Relaxed structures: PtSe2

In PtSe2, every Pt atom was replaced by Ge, Mo or Sn. Each began in the structure of PtSe2, and the atoms and the lattice relaxed within its symmetry.

PtSe2 (R-3m), relaxed in rVV10 (our DFT code):
{"group": "R-3m", "cell": {"a": 3.773, "c": 17.134}, "sites": [["Pt", "3a", 0, 0, 0], ["Se", "6c", 0, 0, 0.2546]]}

PtSe2 (R-3m), relaxed in r2SCAN+rVV10 (our DFT code):
{"group": "R-3m", "cell": {"a": 3.691, "c": 17.276}, "sites": [["Pt", "3a", 0, 0, 0], ["Se", "6c", 0, 0, 0.2567]]}

PtSe2 (R-3m), relaxed in rev-vdW-DF2 (CP2K):
{"group": "R-3m", "cell": {"a": 3.735, "c": 17.238}, "sites": [["Pt", "3a", 0, 0, 0], ["Se", "6c", 0, 0, 0.2555]]}

GeSe2 (R-3m), relaxed in rVV10 (our DFT code):
{"group": "R-3m", "cell": {"a": 3.724, "c": 17.648}, "sites": [["Ge", "3a", 0, 0, 0], ["Se", "6c", 0, 0, 0.2466]]}

GeSe2 (R-3m), relaxed in r2SCAN+rVV10 (our DFT code) (doubtful: it relaxed to a cell whose proportions differ from the given one's by over 8%):
{"group": "R-3m", "cell": {"a": 3.592, "c": 18.904}, "sites": [["Ge", "3a", 0, 0, 0], ["Se", "6c", 0, 0, 0.2544]]}

MoSe2 (R-3m), unstable to distortion according to a learned potential, relaxed in rVV10 (our DFT code):
{"group": "R-3m", "cell": {"a": 3.333, "c": 19.638}, "sites": [["Mo", "3a", 0, 0, 0], ["Se", "6c", 0, 0, 0.2452]]}

SnSe2 (R-3m), relaxed in rVV10 (our DFT code):
{"group": "R-3m", "cell": {"a": 3.925, "c": 18.601}, "sites": [["Se", "6c", 0, 0, 0.2468], ["Sn", "3a", 0, 0, 0]]}

SnSe2 (R-3m), relaxed in rev-vdW-DF2 (CP2K):
{"group": "R-3m", "cell": {"a": 3.909, "c": 18.744}, "sites": [["Se", "6c", 0, 0, 0.2475], ["Sn", "3a", 0, 0, 0]]}

GeSe2 (R-3m), held on the lattice of PtSe2, relaxed in rVV10 (our DFT code):
{"group": "R-3m", "cell": {"a": 3.773, "c": 17.133}, "sites": [["Ge", "3a", 0, 0, 0], ["Se", "6c", 0, 0, 0.2446]]}

GeSe2 (R-3m), held on the lattice of PtSe2, relaxed in r2SCAN+rVV10 (our DFT code):
{"group": "R-3m", "cell": {"a": 3.691, "c": 17.282}, "sites": [["Ge", "3a", 0, 0, 0], ["Se", "6c", 0, 0, 0.249]]}
